Tetragonal Li2LaNdO4 from first principles

This crystal was built from Na2LaNdO4 (I-4m2; itself made from NaNdO2 by substitution) by replacing Na by Li.

PBEsol: plane-wave DFT (VASP), gave the structure
MACE-MPA-0: machine-learned potential, relaxed for itself

Computing times, on virtual CPUs of a shared server
Method | k-points | One run
PBEsol (VASP) | 8×8×8 | 6.6 min on 8 CPUs
MACE-MPA-0 | n/a | 1 s on 1 CPU
One run is the wall time to compute the 8-atom cell from scratch, at fixed geometry with those k-points, plus any analysis of its bands, orbitals and charges, which differs between methods.

A machine-learned potential finds that this structure, once disturbed, distorts and gains at least 93 meV per atom. PBEsol often misses the gap of magnetic compounds like this one. PBEsol: Without U the 4f levels lie too near the Fermi level. The spins were started parallel, and another order may lie lower.

Property | PBEsol | MACE-MPA-0
Formation energy (eV/atom) | −2.750 | −2.848
Spin moment per atom (μB) | 0.38 | n/a
Volume per atom (Å³) | 14.77 | 15.51

It has no band gap in PBEsol.

At 0 K, MACE-MPA-0 finds it unstable, with imaginary vibration at the zone centre (down to 209i cm⁻¹).

The crystal is tetragonal (I-4m2). Its primitive cell in extended XYZ format, in Å:
8
Lattice="3.2132 0 -3.2132 -3.2132 0 -3.2132 3.2132 5.7212 0" pbc="T T T"
O 0 3.201 -3.213
O 1.607 0.462 -1.607
O 3.213 2.52 -3.213
O 1.607 5.259 -1.607
Li 1.607 2.861 -4.82
Li 0 0 -3.213
La 0 0 0
Nd 1.607 2.861 -1.607

Li has 4 O at 2.30 to 2.32 Å; La has 6 O at 2.32 to 2.52 Å; Nd has 6 O at 2.30 to 2.40 Å.